Relaxed structures: MgSO4

Films of MgSO4 with (110) faces were cut to different thicknesses. Each has the bulk's composition, and bare surfaces. Indices refer to the conventional cell of the ordered crystal (I41/amd). The in-plane lattice was held at the bulk's, and all atoms relaxed.

MgSO4 (I41/amd), relaxed in r2SCAN+rVV10:
{"group": "I4_1/amd", "origin": 2, "cell": {"a": 6.504, "c": 5.696}, "sites": [["Mg", "4b", 0, 0.25, 0.375], ["O", "16h", 0, 0.071, 0.7152], ["S", "4a", 0, 0.25, 0.875]]}

The (110) surface of MgSO4 (I41/amd), 4.7 Å film, relaxed in HSE06:
12
Lattice="5.4638 -0.0161 0 -2.5123 4.852 0 0 0 16.9816" pbc="T T F"
O 4.254 1.17 6.416
O -1.303 3.666 6.416
S -1.256 2.426 7.188
Mg 2.732 -0.008 7.565
O 2.984 2.197 8.039
O -0.032 2.638 8.039
O 1.224 0.213 8.943
O 1.728 4.623 8.943
Mg 1.476 2.418 9.417
S 0 0 9.794
O -0.046 1.24 10.565
O 2.998 3.596 10.565

The (110) surface of MgSO4 (I41/amd), 4.7 Å film, relaxed in PBEsol:
12
Lattice="5.4551 0 0 -2.494 4.8516 0 0 0 16.9816" pbc="T T F"
O 4.265 1.174 6.403
O -1.304 3.678 6.403
S -1.247 2.426 7.181
Mg 2.728 0 7.554
O 2.973 2.199 8.04
O -0.012 2.652 8.04
O 1.235 0.227 8.941
O 1.726 4.625 8.941
Mg 1.481 2.426 9.427
S 0 0 9.8
O -0.057 1.252 10.578
O 3.018 3.6 10.578

The (110) surface of MgSO4 (I41/amd), 4.7 Å film, relaxed in r2SCAN:
12
Lattice="5.4374 0.0169 0 -2.4709 4.8436 0 0 0 16.9816" pbc="T T F"
O 4.26 1.194 6.413
O -1.293 3.667 6.413
S -1.235 2.422 7.186
Mg 2.719 0.008 7.556
O 2.974 2.216 8.041
O -0.007 2.644 8.041
O 1.228 0.223 8.941
O 1.738 4.638 8.941
Mg 1.483 2.43 9.425
S 0 0 9.796
O -0.058 1.245 10.569
O 3.024 3.615 10.569

The (110) surface of MgSO4 (I41/amd), 4.7 Å film, relaxed in r2SCAN+rVV10:
12
Lattice="5.4088 0.0353 0 -2.4414 4.8266 0 0 0 16.9816" pbc="T T F"
O 4.241 1.203 6.414
O -1.274 3.659 6.414
S -1.221 2.413 7.188
Mg 2.704 0.018 7.545
O 2.959 2.232 8.041
O 0.008 2.63 8.041
O 1.229 0.217 8.94
O 1.738 4.645 8.94
Mg 1.484 2.431 9.437
S 0 0 9.793
O -0.053 1.246 10.568
O 3.02 3.616 10.568

The (110) surface of MgSO4 (I41/amd), 7.0 Å film, relaxed in HSE06:
18
Lattice="5.4638 -0.0161 0 -2.5123 4.852 0 0 0 19.3098" pbc="T T F"
O 4.285 1.175 6.441
O -1.333 3.661 6.441
S -1.256 2.426 7.226
Mg 2.732 -0.008 7.515
O 2.998 2.154 8.082
O -0.046 2.682 8.082
O 1.179 0.337 8.847
O 1.772 4.499 8.847
S 0 0 9.655
Mg 1.476 2.418 9.655
O -0.24 1.203 10.463
O 3.191 3.633 10.463
O 2.406 1.185 11.228
O 0.545 3.651 11.228
Mg -1.256 2.426 11.794
S 2.732 -0.008 12.084
O 3.865 0.488 12.868
O -0.914 4.348 12.868

The (110) surface of MgSO4 (I41/amd), 7.0 Å film, relaxed in PBEsol:
18
Lattice="5.4551 0 0 -2.494 4.8516 0 0 0 19.3098" pbc="T T F"
O 4.292 1.18 6.433
O -1.331 3.672 6.433
S -1.247 2.426 7.226
Mg 2.728 0 7.507
O 2.985 2.159 8.089
O -0.024 2.693 8.089
O 1.19 0.343 8.84
O 1.772 4.509 8.84
S 0 0 9.655
Mg 1.481 2.426 9.655
O -0.239 1.215 10.47
O 3.2 3.637 10.47
O 2.406 1.209 11.221
O 0.555 3.642 11.221
Mg -1.247 2.426 11.803
S 2.728 0 12.084
O 3.874 0.495 12.877
O -0.913 4.357 12.877

The (110) surface of MgSO4 (I41/amd), 7.0 Å film, relaxed in r2SCAN:
18
Lattice="5.4374 0.0169 0 -2.4709 4.8436 0 0 0 19.3098" pbc="T T F"
O 4.291 1.2 6.448
O -1.325 3.66 6.448
S -1.235 2.422 7.235
Mg 2.719 0.008 7.516
O 2.987 2.171 8.095
O -0.02 2.689 8.095
O 1.183 0.338 8.844
O 1.783 4.522 8.844
S 0 0 9.655
Mg 1.483 2.43 9.655
O -0.24 1.207 10.466
O 3.207 3.653 10.466
O 2.401 1.211 11.215
O 0.566 3.649 11.215
Mg -1.235 2.422 11.794
S 2.719 0.008 12.074
O 3.861 0.495 12.862
O -0.895 4.365 12.862

The (110) surface of MgSO4 (I41/amd), 7.0 Å film, relaxed in r2SCAN+rVV10:
18
Lattice="5.4088 0.0353 0 -2.4414 4.8266 0 0 0 19.3098" pbc="T T F"
O 4.281 1.21 6.454
O -1.313 3.652 6.454
S -1.221 2.413 7.242
Mg 2.704 0.018 7.511
O 2.973 2.179 8.1
O -0.006 2.683 8.1
O 1.184 0.338 8.845
O 1.784 4.524 8.845
S 0 0 9.655
Mg 1.484 2.431 9.655
O -0.24 1.207 10.465
O 3.208 3.655 10.465
O 2.389 1.221 11.209
O 0.579 3.641 11.209
Mg -1.221 2.413 11.799
S 2.704 0.018 12.068
O 3.849 0.502 12.856
O -0.881 4.36 12.856

The (110) surface of MgSO4 (I41/amd), 9.3 Å film, relaxed in HSE06:
24
Lattice="5.4638 -0.0161 0 -2.5123 4.852 0 0 0 21.6379" pbc="T T F"
O 4.271 1.174 6.431
O -1.319 3.662 6.431
S -1.256 2.426 7.214
Mg 2.732 -0.008 7.514
O 2.993 2.171 8.067
O -0.041 2.665 8.067
O 1.187 0.306 8.859
O 1.765 4.53 8.859
Mg 1.476 2.418 9.597
S 0 0 9.678
O -0.193 1.207 10.491
O 3.144 3.628 10.491
O 2.539 1.199 11.147
O 0.412 3.636 11.147
S 2.732 -0.008 11.96
Mg -1.256 2.426 12.041
O 3.918 0.298 12.779
O -0.967 4.538 12.779
O 0.261 2.179 13.571
O 2.691 2.657 13.571
Mg 0 0 14.124
S 1.476 2.418 14.424
O 1.539 1.182 15.207
O 1.413 3.654 15.207

The (110) surface of MgSO4 (I41/amd), 9.3 Å film, relaxed in PBEsol:
24
Lattice="5.4551 0 0 -2.494 4.8516 0 0 0 21.6379" pbc="T T F"
O 4.28 1.178 6.427
O -1.319 3.674 6.427
S -1.247 2.426 7.218
Mg 2.728 0 7.512
O 2.981 2.174 8.078
O -0.02 2.677 8.078
O 1.196 0.313 8.859
O 1.765 4.538 8.859
Mg 1.481 2.426 9.605
S 0 0 9.685
O -0.195 1.22 10.504
O 3.156 3.631 10.504
O 2.532 1.22 11.134
O 0.429 3.631 11.134
S 2.728 0 11.953
Mg -1.247 2.426 12.033
O 3.923 0.313 12.779
O -0.962 4.538 12.779
O 0.253 2.174 13.56
O 2.708 2.677 13.56
Mg 0 0 14.126
S 1.481 2.426 14.42
O 1.552 1.178 15.211
O 1.409 3.674 15.211

The (110) surface of MgSO4 (I41/amd), 9.3 Å film, relaxed in r2SCAN:
24
Lattice="5.4374 0.0169 0 -2.4709 4.8436 0 0 0 21.6379" pbc="T T F"
O 4.277 1.198 6.448
O -1.311 3.662 6.448
S -1.235 2.422 7.234
Mg 2.719 0.008 7.526
O 2.982 2.188 8.091
O -0.016 2.672 8.091
O 1.19 0.308 8.869
O 1.777 4.552 8.869
Mg 1.483 2.43 9.615
S 0 0 9.691
O -0.195 1.213 10.507
O 3.162 3.648 10.507
O 2.523 1.221 11.131
O 0.443 3.639 11.131
S 2.719 0.008 11.947
Mg -1.235 2.422 12.023
O 3.908 0.317 12.769
O -0.942 4.544 12.769
O 0.263 2.18 13.547
O 2.703 2.681 13.547
Mg 0 0 14.112
S 1.483 2.43 14.404
O 1.558 1.19 15.19
O 1.408 3.671 15.19

The (110) surface of MgSO4 (I41/amd), 9.3 Å film, relaxed in r2SCAN+rVV10:
24
Lattice="5.4088 0.0353 0 -2.4414 4.8266 0 0 0 21.6379" pbc="T T F"
O 4.264 1.208 6.46
O -1.297 3.654 6.46
S -1.221 2.413 7.247
Mg 2.704 0.018 7.527
O 2.968 2.199 8.103
O -0.001 2.663 8.103
O 1.19 0.305 8.876
O 1.777 4.557 8.876
Mg 1.484 2.431 9.623
S 0 0 9.696
O -0.193 1.213 10.512
O 3.16 3.649 10.512
O 2.512 1.231 11.126
O 0.456 3.631 11.126
S 2.704 0.018 11.941
Mg -1.221 2.413 12.015
O 3.895 0.322 12.762
O -0.927 4.539 12.762
O 0.264 2.181 13.535
O 2.704 2.681 13.535
Mg 0 0 14.111
S 1.484 2.431 14.391
O 1.559 1.19 15.178
O 1.408 3.672 15.178

The (110) surface of MgSO4 (I41/amd), 11.6 Å film, relaxed in r2SCAN+rVV10:
30
Lattice="5.4088 0.0353 0 -2.4414 4.8266 0 0 0 23.9661" pbc="T T F"
O 4.271 1.208 6.476
O -1.303 3.653 6.476
S -1.221 2.413 7.263
Mg 2.704 0.018 7.544
O 2.97 2.191 8.12
O -0.003 2.671 8.12
O 1.187 0.318 8.886
O 1.78 4.544 8.886
Mg 1.484 2.431 9.643
S 0 0 9.705
O -0.21 1.211 10.518
O 3.178 3.651 10.518
O 2.479 1.223 11.157
O 0.488 3.639 11.157
S 2.704 0.018 11.983
Mg -1.221 2.413 11.983
O 3.879 0.369 12.809
O -0.912 4.493 12.809
O 0.31 2.064 13.448
O 2.657 2.798 13.448
Mg 0 0 14.323
S 1.484 2.431 14.261
O 1.744 1.23 15.081
O 1.224 3.632 15.081
O 4.515 1.248 15.846
O -1.548 3.614 15.846
Mg 2.704 0.018 16.423
S -1.221 2.413 16.703
O 3.047 1.955 17.49
O -0.08 2.907 17.49
